La4Pt3Zn (Pmm2)

The starting structure is a calculated one from the Alexandria database (agm006103417).

PBEsol: plane-wave DFT (VASP), gave the structure
PET-OMat-S: machine-learned potential, relaxed for itself
r2SCAN: meta-GGA DFT (VASP), relaxed for itself

Computing times, on virtual CPUs of a shared Intel Xeon server
Method | k-points | One run
PBEsol (VASP) | 10×9×4 | 2.5 min on 8 CPUs
r2SCAN (VASP) | 10×9×4 | 6 min on 16 CPUs
v2-sregTM (VASP) | 10×9×4 | 6.2 min on 8 CPUs
PET-OMat-S | n/a | under 1 s on 1 CPU
One run is the wall time to compute the 8-atom cell from scratch, at fixed geometry with those k-points, plus any analysis of its bands, orbitals and charges, which differs between methods.

The density of states is a broadened average over interpolated bands, and can be 20% or more from the value at the Fermi level itself.

The crystal is orthorhombic (Pmm2). Its primitive cell in extended XYZ format, in Å:
8
Lattice="3.9679 0 0 0 4.5066 0 0 0 11.0973" pbc="T T T"
Zn 1.984 2.253 0.744
La 0 0 11.09
La 0 2.253 3.134
La 1.984 0 5.587
La 1.984 2.253 8.517
Pt 0 0 8.077
Pt 0 2.253 6.076
Pt 1.984 0 2.347

Property | Method and value
Formation energy (eV/atom) | PBEsol gives −0.896, PET-OMat-S gives −0.963
Volume per atom (Å³) | PBEsol gives 24.81, PET-OMat-S gives 26.06, r2SCAN gives 25.82
Bulk modulus (GPa) | PET-OMat-S gives 69
Density of states at E_F (states/eV per atom) | PBEsol gives 0.82, r2SCAN gives 0.79

It has no band gap in PBEsol, and the states at the Fermi level are mainly La d and Pt p. PBEsol in the program GPAW has no result, as it didn't converge within the allowed steps.

At 0 K, PET-OMat-S finds no imaginary vibration in a supercell of 64 atoms.